Relaxed structures: ZrPtNi4

Hydrostatic pressure was applied to ZrPtNi4. The atoms and the lattice relaxed at each pressure.

ZrPtNi4 (F-43m), relaxed in N12 (VASP):
{"group": "F-43m", "cell": {"a": 6.705}, "sites": [["Ni", "16e", 0.1242, 0.1242, 0.6242], ["Pt", "4c", 0.25, 0.25, 0.25], ["Zr", "4a", 0, 0, 0]]}

ZrPtNi4 (F-43m), relaxed in HSE03 (our DFT code):
{"group": "F-43m", "cell": {"a": 6.722}, "sites": [["Ni", "16e", 0.1241, 0.1241, 0.6241], ["Pt", "4c", 0.25, 0.25, 0.25], ["Zr", "4a", 0, 0, 0]]}

ZrPtNi4 (F-43m), at 2.5 GPa, relaxed in r2SCAN (our DFT code):
{"group": "F-43m", "cell": {"a": 6.7}, "sites": [["Ni", "16e", 0.1241, 0.1241, 0.6241], ["Pt", "4c", 0.25, 0.25, 0.25], ["Zr", "4a", 0, 0, 0]]}

ZrPtNi4 (F-43m), at 2.5 GPa, relaxed in PBEsol (our DFT code):
{"group": "F-43m", "cell": {"a": 6.671}, "sites": [["Ni", "16e", 0.1241, 0.1241, 0.6241], ["Pt", "4c", 0.25, 0.25, 0.25], ["Zr", "4a", 0, 0, 0]]}

ZrPtNi4 (F-43m), at 2.5 GPa, relaxed in LDA (VASP):
{"group": "F-43m", "cell": {"a": 6.618}, "sites": [["Ni", "16e", 0.1241, 0.1241, 0.6241], ["Pt", "4c", 0.25, 0.25, 0.25], ["Zr", "4a", 0, 0, 0]]}

ZrPtNi4 (F-43m), at 2.5 GPa, relaxed in N12 (VASP):
{"group": "F-43m", "cell": {"a": 6.68}, "sites": [["Ni", "16e", 0.1242, 0.1242, 0.6242], ["Pt", "4c", 0.25, 0.25, 0.25], ["Zr", "4a", 0, 0, 0]]}

ZrPtNi4 (F-43m), at 2.5 GPa, relaxed in HSE06 (our DFT code):
{"group": "F-43m", "cell": {"a": 6.692}, "sites": [["Ni", "16e", 0.1241, 0.1241, 0.6241], ["Pt", "4c", 0.25, 0.25, 0.25], ["Zr", "4a", 0, 0, 0]]}

ZrPtNi4 (F-43m), at 2.5 GPa, relaxed in HSE03 (our DFT code):
{"group": "F-43m", "cell": {"a": 6.696}, "sites": [["Ni", "16e", 0.1241, 0.1241, 0.6241], ["Pt", "4c", 0.25, 0.25, 0.25], ["Zr", "4a", 0, 0, 0]]}

ZrPtNi4 (F-43m), at 5 GPa, relaxed in r2SCAN (our DFT code):
{"group": "F-43m", "cell": {"a": 6.677}, "sites": [["Ni", "16e", 0.1241, 0.1241, 0.6241], ["Pt", "4c", 0.25, 0.25, 0.25], ["Zr", "4a", 0, 0, 0]]}

ZrPtNi4 (F-43m), at 5 GPa, relaxed in PBEsol (our DFT code):
{"group": "F-43m", "cell": {"a": 6.649}, "sites": [["Ni", "16e", 0.1242, 0.1242, 0.6242], ["Pt", "4c", 0.25, 0.25, 0.25], ["Zr", "4a", 0, 0, 0]]}

ZrPtNi4 (F-43m), at 5 GPa, relaxed in LDA (VASP):
{"group": "F-43m", "cell": {"a": 6.597}, "sites": [["Ni", "16e", 0.1241, 0.1241, 0.6241], ["Pt", "4c", 0.25, 0.25, 0.25], ["Zr", "4a", 0, 0, 0]]}

ZrPtNi4 (F-43m), at 5 GPa, relaxed in N12 (VASP):
{"group": "F-43m", "cell": {"a": 6.655}, "sites": [["Ni", "16e", 0.1242, 0.1242, 0.6242], ["Pt", "4c", 0.25, 0.25, 0.25], ["Zr", "4a", 0, 0, 0]]}

ZrPtNi4 (F-43m), at 5 GPa, relaxed in HSE06 (our DFT code):
{"group": "F-43m", "cell": {"a": 6.668}, "sites": [["Ni", "16e", 0.1241, 0.1241, 0.6241], ["Pt", "4c", 0.25, 0.25, 0.25], ["Zr", "4a", 0, 0, 0]]}

ZrPtNi4 (F-43m), at 5 GPa, relaxed in HSE03 (our DFT code):
{"group": "F-43m", "cell": {"a": 6.672}, "sites": [["Ni", "16e", 0.1241, 0.1241, 0.6241], ["Pt", "4c", 0.25, 0.25, 0.25], ["Zr", "4a", 0, 0, 0]]}

ZrPtNi4 (F-43m), at 7.5 GPa, relaxed in r2SCAN (our DFT code):
{"group": "F-43m", "cell": {"a": 6.654}, "sites": [["Ni", "16e", 0.1241, 0.1241, 0.6241], ["Pt", "4c", 0.25, 0.25, 0.25], ["Zr", "4a", 0, 0, 0]]}

ZrPtNi4 (F-43m), at 7.5 GPa, relaxed in PBEsol (our DFT code):
{"group": "F-43m", "cell": {"a": 6.627}, "sites": [["Ni", "16e", 0.1242, 0.1242, 0.6242], ["Pt", "4c", 0.25, 0.25, 0.25], ["Zr", "4a", 0, 0, 0]]}

ZrPtNi4 (F-43m), at 7.5 GPa, relaxed in LDA (VASP):
{"group": "F-43m", "cell": {"a": 6.576}, "sites": [["Ni", "16e", 0.1241, 0.1241, 0.6241], ["Pt", "4c", 0.25, 0.25, 0.25], ["Zr", "4a", 0, 0, 0]]}

ZrPtNi4 (F-43m), at 7.5 GPa, relaxed in N12 (VASP):
{"group": "F-43m", "cell": {"a": 6.632}, "sites": [["Ni", "16e", 0.1242, 0.1242, 0.6242], ["Pt", "4c", 0.25, 0.25, 0.25], ["Zr", "4a", 0, 0, 0]]}

ZrPtNi4 (F-43m), at 7.5 GPa, relaxed in HSE06 (our DFT code):
{"group": "F-43m", "cell": {"a": 6.645}, "sites": [["Ni", "16e", 0.1241, 0.1241, 0.6241], ["Pt", "4c", 0.25, 0.25, 0.25], ["Zr", "4a", 0, 0, 0]]}

ZrPtNi4 (F-43m), at 7.5 GPa, relaxed in HSE03 (our DFT code):
{"group": "F-43m", "cell": {"a": 6.649}, "sites": [["Ni", "16e", 0.1241, 0.1241, 0.6241], ["Pt", "4c", 0.25, 0.25, 0.25], ["Zr", "4a", 0, 0, 0]]}
